Relaxed structures: PtNi3

In PtNi3, every Pt atom was replaced by Pd, Sn or Au. Each began in the structure of PtNi3, and the atoms and the lattice relaxed within its symmetry.

SnNi3 (Pm-3m), relaxed in PBE (VASP):
{"group": "Pm-3m", "cell": {"a": 3.735}, "sites": [["Ni", "3c", 0, 0.5, 0.5], ["Sn", "1a", 0, 0, 0]]}
